InMnPCl (R3m)

The starting structure is that of InTe (Fm-3m), with half of the In replaced by Mn and Te replaced by equal parts of P and Cl in one ordered arrangement.

How was it computed?
The geometry is from rev-vdW-DF2 (VASP, 500 eV cutoff) under symmetry constraints.

Computing times, on virtual CPUs of a shared server
Method | k-points | One run
rev-vdW-DF2 (VASP) | 12×12×12 | 97 s on 12 CPUs
One run is the wall time to compute the 4-atom cell from scratch, at fixed geometry with those k-points, plus any analysis of its bands, orbitals and charges, which differs between methods.

The density of states is a broadened average over interpolated bands, and can be 20% or more from the value at the Fermi level itself. The formation energy's elemental references include antiferromagnetic fcc Mn and orthorhombic P. The Fermi velocity is from interpolated bands, which at times puts it 10 to 20% too low. Bulk InMnPCl was computed with parallel spins. At its relaxed geometry under PBE, one antiparallel start ends about 45 meV per magnetic atom higher, and no other order was tried.

What does the calculation predict?
Property | rev-vdW-DF2
Formation energy (eV/atom) | −0.401
Spin moment per atom (μB) | 0.68
Volume per atom (Å³) | 20.02
Density of states at E_F (states/eV per atom) | 0.64
Mean Fermi velocity (10⁵ m/s) | 2.8

It has no band gap in rev-vdW-DF2, and the states at the Fermi level are mainly Mn d.

Where are the atoms?
The crystal is trigonal (R3m). Its primitive cell in fractional coordinates:
a, b, c = 3.289, 3.289, 8.755 Å; α, β, γ = 100.83°, 100.83°, 60°
P 0.225 0.225 0.6752
Cl 0.779 0.779 0.3369
Mn 0.5066 0.5066 0.5197
In 0.9894 0.9894 0.9683